Computed properties of BaSrHf2O6 (Cmcm)

The starting structure is that of SrHfO3 (Cmcm), with half of the Sr replaced by Ba in one ordered arrangement.

Method
Structure relaxed by r2SCAN in the program VASP. Also run on that structure: the hybrid HSE06 (VASP). Relaxed separately: PBE (VASP).

Computing times, on virtual CPUs of a shared server
Method | k-points | One run
r2SCAN (VASP) | 4×4×3 | not given
r2SCAN (GPAW) | 4×4×3 | 13 min on 8 CPUs
PBE (VASP) | 4×4×3 | not given
rSCAN (Quantum ESPRESSO) | 4×4×3 | not given
HSE06 (VASP) | 2×2×2 | not given
One run is the wall time to compute the 20-atom cell from scratch, at fixed geometry with those k-points, plus any analysis of its bands, orbitals and charges, which differs between methods.

Structure
The crystal is orthorhombic (Cmcm). Its primitive cell in POSCAR format:
BaSrHf2O6
1.0
4.1184 -4.1427 0
4.1184 4.1427 0
0 0 8.2319
O Sr Ba Hf
12 2 2 4
Direct
0.9732 0.4624 0.75
0.0268 0.5376 0.25
0.4624 0.9732 0.25
0.5376 0.0268 0.75
0.2358 0.7642 0.5317
0.7642 0.2358 0.0317
0.7642 0.2358 0.4683
0.2358 0.7642 0.9683
0.2582 0.2582 0
0.7418 0.7418 0.5
0.7418 0.7418 0
0.2582 0.2582 0.5
0.9952 0.0048 0.75
0.0048 0.9952 0.25
0.4968 0.5032 0.75
0.5032 0.4968 0.25
0.5 0 0
0.5 0 0.5
0 0.5 0
0 0.5 0.5

Properties
Property | r2SCAN | HSE06 | PBE
Band gap (eV) | 4.38 | 5.36 | 3.81
Formation energy (eV/atom) | −3.740 | n/a | −3.397
Volume per atom (Å³) | 14.04 | n/a | 14.34
Harmonic-mean electron mass (m_e) | 0.538 | n/a | 0.552

In r2SCAN the gap is nearly direct; the valence edge is mainly O p; the conduction edge is mainly Hf d.

Stability
At 0 K, the machine-learned potential MACE-MPA-0+D3(BJ) finds no imaginary vibration in a supercell of 80 atoms.